Relaxed structures: Sr2HfTiO6

A uniaxial stress strained Sr2HfTiO6 along [001]. Positive strain is tensile. The atoms and the rest of the lattice relaxed, so that the only stress is the imposed one.

Sr2HfTiO6 (Fm-3m), -1.2% uniaxial strain along [001], relaxed in PBE (GPAW):
{"group": "I4/mmm", "cell": {"a": 5.739, "c": 7.997}, "sites": [["Hf", "2b", 0, 0, 0.5], ["O", "4e", 0, 0, 0.2428], ["O", "8h", 0.2438, 0.2438, 0], ["Sr", "4d", 0, 0.5, 0.25], ["Ti", "2a", 0, 0, 0]]}

Sr2HfTiO6 (Fm-3m), -2.4% uniaxial strain along [001], relaxed in PBE (GPAW):
{"group": "I4/mmm", "cell": {"a": 5.754, "c": 7.9}, "sites": [["Hf", "2b", 0, 0, 0.5], ["O", "4e", 0, 0, 0.2422], ["O", "8h", 0.2441, 0.2441, 0], ["Sr", "4d", 0, 0.5, 0.25], ["Ti", "2a", 0, 0, 0]]}

Sr2HfTiO6 (Fm-3m), -3.6% uniaxial strain along [001], relaxed in PBE (GPAW):
{"group": "I4/mmm", "cell": {"a": 5.77, "c": 7.803}, "sites": [["Hf", "2b", 0, 0, 0.5], ["O", "4e", 0, 0, 0.2417], ["O", "8h", 0.2444, 0.2444, 0], ["Sr", "4d", 0, 0.5, 0.25], ["Ti", "2a", 0, 0, 0]]}

Sr2HfTiO6 (Fm-3m), -3.6% uniaxial strain along [001], other dimensions held, relaxed in PBE (GPAW):
{"group": "I4/mmm", "cell": {"a": 5.724, "c": 7.803}, "sites": [["Hf", "2b", 0, 0, 0.5], ["O", "4e", 0, 0, 0.242], ["O", "8h", 0.2441, 0.2441, 0], ["Sr", "4d", 0, 0.5, 0.25], ["Ti", "2a", 0, 0, 0]]}
